Relaxed structures: SnGeO2

In SnGeO2, every Sn atom was replaced by Mn or Zn. Each began in the structure of SnGeO2, and the atoms and the lattice relaxed within its symmetry.

ZnGeO2 (Cm), held on the lattice of SnGeO2, relaxed in rev-vdW-DF2 (VASP):
{"group": "Cm", "cell": {"a": 4.948, "b": 4.592, "c": 11.661, "beta": 91.51}, "sites": [["Ge", "2a", 0.071, 0.5, 0.2809], ["Ge", "2a", 0.4335, 0.5, 0.4896], ["O", "2a", 0.0245, 0, 0.7953], ["O", "2a", 0.0407, 0.5, 0.4471], ["O", "2a", 0.4638, 0.5, 0.3233], ["O", "2a", 0.471, 0, 0.9758], ["Zn", "2a", 0.0596, 0, 0.9683], ["Zn", "2a", 0.4359, 0, 0.8028]]}
